Monoclinic As2SeOBr2 from first principles

This crystal was modelled from AsSBr (P21/m) by replacing 50% of the S by Se in an ordered pattern, then replacing S by O.

We optimised the atoms and lattice with plane-wave HSE06+D3 in VASP, keeping the symmetry. We then ran TASK (VASP) on the result. For comparison we relaxed it with r2SCAN+D3(BJ) (our DFT code) and r2SCAN+rVV10 (VASP).

Computing times, on virtual CPUs of a shared AMD EPYC server
Method | k-points | One run
HSE06+D3 (VASP) | 3×4×3 | not given
r2SCAN+D3(BJ) (our DFT code) | 4×7×4 | 54 s on 1 CPU
TASK (VASP) | 4×7×4 | not given
r2SCAN+rVV10 (VASP) | 4×7×4 | not given
DD-r2SCANH (our DFT code) | 3×4×2 | 67 s on 1 CPU
One run is the wall time to compute the 6-atom cell from scratch, at fixed geometry with those k-points, plus any analysis of its bands, orbitals and charges, which differs between methods. One run of DD-r2SCANH (our DFT code) leaves out the run for its permittivity. Semilocal runs correct the energies, forces and stresses of HSE06+D3 (VASP) for a coarse k-mesh, and a single run's time leaves them out.

The cell's proportions changed by 34% as it relaxed. A machine-learned potential finds that this structure, once disturbed, distorts and gains at least 50 meV per atom. The formation energy's elemental references include the Br2 molecule. HSE06+D3 (VASP): In tests on layered crystals, this functional mostly had a layer's own lattice within 1%, but put the layers 2 to 3% too far apart. TASK is a meta-GGA for band gaps, whose exchange depends strongly on the kinetic energy density, with LDA correlation. The HSE06+D3 k-mesh is coarse, which can put its gap about 0.05 eV off.

The crystal is monoclinic (Pm). Its primitive cell in extended XYZ format, in Å:
6
Lattice="0.2901 0 5.4155 0 -3.6641 0 7.7023 0 0.5875" pbc="T T T"
Se 7.67 -0.916 1.676
O 0.22 -2.748 3.487
As 1.331 -0.916 3.034
As 6.431 -2.748 3.076
Br 5.383 -0.916 4.771
Br 2.944 -2.748 1.965

Property | HSE06+D3 | r2SCAN+D3(BJ) | TASK | r2SCAN+rVV10
Band gap (eV) | 2.05 | 1.45 | 1.99 | 1.42
Formation energy (eV/atom) | n/a | −0.551 | n/a | −0.583
Volume per atom (Å³) | 25.37 | 24.50 | n/a | 24.31
Harmonic-mean electron mass (m_e) | n/a | 0.476 | 0.625 | 0.463
Harmonic-mean hole mass (m_e) | n/a | 1.15 | 1.09 | 1.16

At 0 K, rVV10 in our DFT code finds it unstable, with imaginary vibration at the zone centre (down to 176i cm⁻¹).